Relaxed structures: InSbTe3

Films of InSbTe3 with (010) faces were cut to different thicknesses. Each has the bulk's composition, and bare surfaces. Indices refer to the conventional cell of the ordered crystal (Cc). The in-plane lattice was held at the bulk's, and all atoms relaxed.

InSbTe3 (Cc), relaxed in PBE (VASP):
{"group": "Cc", "cell": {"a": 11.97, "b": 8.166, "c": 8.135, "beta": 104.46}, "sites": [["In", "4a", 0.1871, 0.401, 0.8094], ["Sb", "4a", 0.323, 0.1373, 0.2492], ["Te", "4a", 0.1643, 0.0675, 0.9123], ["Te", "4a", 0.3404, 0.4773, 0.6059], ["Te", "4a", 0.4852, 0.0857, 0.6732]]}

The (010) surface of InSbTe3 (Cc), 8.2 Å film, relaxed in PBE (VASP):
20
Lattice="8.1345 -0.0002 0 -2.9882 11.5905 0 0 0 19.3242" pbc="T T F"
Te 1.321 8.178 5.931
Te 6.644 0.393 6.707
Sb 1.48 2.13 7.209
In -0.728 9.467 7.159
Te 5.358 7.66 7.257
Te 3.907 3.666 7.432
In 3.179 9.349 7.649
Te 2.49 0.1 8.92
Sb 5.385 1.729 8.851
Te -0.316 3.691 8.899
Te 5.063 5.895 10.404
Te 2.257 9.486 10.425
Sb -0.177 7.524 10.473
In 0.605 3.553 11.676
Te -1.654 9.461 11.892
Te 2.785 1.865 12.067
Sb 4.054 7.925 12.115
In 4.833 3.671 12.165
Te 1.083 6.188 12.617
Te 6.883 2.383 13.393

The (010) surface of InSbTe3 (Cc), 12.2 Å film, relaxed in PBE (VASP):
30
Lattice="8.1345 -0.0002 0 -2.9882 11.5905 0 0 0 23.4073" pbc="T T F"
Te 6.385 0.175 6.49
Te 5.022 7.646 6.681
Sb 1.44 1.884 6.846
Te 3.734 3.573 7.101
In -0.983 9.168 7.321
Te 1.128 7.365 7.697
In 3.167 9.349 7.903
Te -0.379 3.684 8.194
Sb 5.382 1.8 8.619
Te -0.558 11.567 8.726
Sb 0.367 8.24 10.735
Te 2.732 10.009 10.702
In 0.702 3.94 10.947
Te 5.514 6.282 10.97
Te 2.911 2.244 11.225
Te 6.978 2.244 12.183
Te 1.446 6.282 12.437
In 4.77 3.94 12.461
Sb 4.434 8.24 12.672
Te -1.335 10.009 12.706
Te 3.51 11.567 14.681
Sb 1.315 1.8 14.789
Te 3.688 3.684 15.214
In -0.9 9.35 15.505
Te 5.195 7.365 15.71
In 3.084 9.168 16.086
Te -0.334 3.573 16.306
Sb 5.507 1.884 16.561
Te 0.955 7.646 16.726
Te 2.318 0.175 16.917

The (010) surface of InSbTe3 (Cc), 16.3 Å film, relaxed in PBE (VASP):
40
Lattice="8.1345 -0.0002 0 -2.9882 11.5905 0 0 0 27.4904" pbc="T T F"
Te 1.537 8.705 5.937
Te 4.291 4.099 6.401
Sb 1.933 2.624 6.713
Te 7.178 0.548 7.125
In -0.189 9.72 7.83
In 3.318 9.534 7.93
Te 5.719 8.015 8.071
Sb 5.675 2.529 8.439
Te 0.184 4.293 8.407
Te 2.989 0.913 8.701
Te 1.509 9.349 10.307
Sb -0.471 7.069 10.612
In 0.409 3.369 11.137
Te 4.745 5.392 11.128
Te 6.448 1.497 11.564
Te -1.942 9.15 12.015
Te 2.188 1.294 12.169
Sb 3.653 7.533 12.622
In 4.425 3.045 12.719
Te 0.853 5.634 12.813
Te 3.426 11.429 14.678
In -1.137 8.84 14.771
Sb 1.08 1.738 14.869
Te 4.761 7.089 15.322
Te 3.619 3.355 15.475
Te 0.887 7.292 15.927
In 2.982 9.164 16.353
Te -0.816 11.188 16.362
Sb 5.091 1.274 16.879
Te 7.071 3.554 17.183
Te 5.562 6.708 18.789
Sb 0.114 8.324 19.052
Te 2.757 10.088 19.083
Te 3.146 2.22 19.419
In 0.744 3.739 19.561
In 5.372 3.925 19.661
Te 1.617 6.344 20.365
Sb 4.506 8.419 20.777
Te -1.271 9.894 21.089
Te 7.098 2.91 21.553
